Computed properties of TiWSi4 (Cmmm)

TiWSi4 was modelled from VWSi4 (Cmmm; itself made from WSi2 by substitution) by replacing V by Ti.

Structure relaxed by r2SCAN in the program VASP. Relaxed separately: PBEsol (VASP) and the machine-learned potential MACE-MPA-0.

Computing times, on virtual CPUs of a shared server
Method | k-points | One run
r2SCAN (VASP) | 11×11×9 | not given
r2SCAN (GPAW) | 11×11×9 | 2.8 min on 8 CPUs
PBEsol (VASP) | 11×11×9 | not given
r2SCAN+rVV10 (VASP) | 11×11×9 | not given
MACE-MPA-0 | n/a | under 1 s on 1 CPU
One run is the wall time to compute the 6-atom cell from scratch, at fixed geometry with those k-points, plus any analysis of its bands, orbitals and charges, which differs between methods.

The density of states is a broadened average over interpolated bands, and can be 20% or more from the value at the Fermi level itself.

Method | Formation energy (eV/atom) | Volume per atom (Å³) | Bulk modulus (GPa) | Density of states at E_F (states/eV per atom)
r2SCAN | −0.339 | 13.68 | n/a | 0.34
PBEsol | −0.498 | 13.59 | n/a | 0.37
MACE-MPA-0 | −0.419 | 13.43 | 212 | n/a

It has no band gap in r2SCAN, and the states at the Fermi level are mainly Ti d and W d.

At 0 K, MACE-MPA-0 finds no imaginary vibration in a supercell of 48 atoms.

The crystal is orthorhombic (Cmmm). Its primitive cell in POSCAR format:
TiWSi4
1.0
2.275 -3.977 0
2.275 3.977 0
0 0 4.5367
Si Ti W
4 1 1
Direct
0.3348 0.6652 0
0.6652 0.3348 0
0.8304 0.1696 0.5
0.1696 0.8304 0.5
0.5 0.5 0.5
0 0 0